MgCd2InPd6Si2 (R3m)

MgCd2InPd6Si2 was built from Mg2Pd3Si (R-3m) by replacing 50% of the Mg by Cd in an ordered pattern, then replacing 50% of the Mg by In in an ordered pattern.

r2SCAN: meta-GGA DFT (our DFT code), gave the structure
HSE06: hybrid DFT (our DFT code), relaxed for itself
PBEsol: plane-wave DFT (our DFT code), relaxed for itself
PET-OMat-S: machine-learned potential, relaxed for itself

Computing times, on virtual CPUs of a shared AMD EPYC server
Method | k-points | One run
r2SCAN (our DFT code) | 7×7×7 | 2.2 min on 1 CPU
PBEsol (our DFT code) | 7×7×7 | 78 s on 1 CPU
mBEEF (VASP) | 7×7×7 | not given
revTPSS (VASP) | 7×7×7 | not given
HSE03 (our DFT code) | 7×7×7 | 56 s on 16 CPUs
HSE06 (our DFT code) | 7×7×7 | 62 s on 16 CPUs
PET-OMat-S | n/a | under 1 s on 1 CPU
One run is the wall time to compute the 12-atom cell from scratch, at fixed geometry with those k-points, plus any analysis of its bands, orbitals and charges, which differs between methods.

A machine-learned potential finds that this structure, once disturbed, distorts and gains at least 12 meV per atom. HSE06 tends to make a metal's bands too wide and its moments too large, so a GGA is often nearer to measurement. The density of states is a broadened average over interpolated bands, and can be 20% or more from the value at the Fermi level itself.

Property | r2SCAN | HSE06 | PBEsol | PET-OMat-S
Formation energy (eV/atom) | −0.528 | −0.665 | −0.549 | −0.507
Volume per atom (Å³) | 16.40 | 16.44 | 16.09 | 16.81
Bulk modulus (GPa) | n/a | n/a | 144 | 122
Density of states within 0.4 eV of E_F (states/eV per atom) | 0.34 | 0.29 | 0.36 | n/a
Shear modulus (GPa) | n/a | n/a | 47 | 43
Debye temperature from elasticity (K) | n/a | n/a | 300 | 291

It has no band gap in r2SCAN. It has none in HSE03 or HSE06 either.

At 0 K, r2SCAN finds it unstable, with imaginary vibration at the zone centre (down to 73i cm⁻¹).

The crystal is trigonal (R3m). Its primitive cell in extended XYZ format, in Å:
12
Lattice="-4.7639 0 2.7504 4.7639 0 2.7504 3.1759 7.5092 0" pbc="T T T"
In 4.764 4.241 2.75
Mg -1.588 0.415 2.75
Cd 4.764 7.069 2.75
Cd -1.588 3.225 2.75
Si 4.764 0.01 2.75
Si 1.588 3.757 2.75
Pd 0.792 1.898 1.373
Pd 2.382 5.63 4.126
Pd 0.792 1.898 4.128
Pd 2.382 5.63 1.375
Pd 3.179 1.898 2.75
Pd 0 5.63 2.75